Relaxed structures: CrNbO4

In CrNbO4, every Cr atom was replaced by V, Mn, Fe or Co. Each began in the structure of CrNbO4, and the atoms and the lattice relaxed within its symmetry.

CoNbO4 (Cmmm), unstable to distortion according to a learned potential, relaxed in PBEsol (VASP):
{"group": "Cmmm", "cell": {"a": 6.33, "b": 6.404, "c": 2.971}, "sites": [["Co", "2c", 0, 0.5, 0.5], ["Nb", "2a", 0, 0, 0], ["O", "4g", 0.1871, 0.5, 0], ["O", "4j", 0, 0.2053, 0.5]]}

VNbO4 (Cmmm), held on the lattice of CrNbO4, spin-polarized, relaxed in PBEsol (VASP):
{"group": "Cmmm", "cell": {"a": 6.449, "b": 6.548, "c": 3.022}, "sites": [["Nb", "2a", 0, 0, 0], ["O", "4g", 0.1945, 0.5, 0], ["O", "4j", 0, 0.201, 0.5], ["V", "2c", 0, 0.5, 0.5]]}
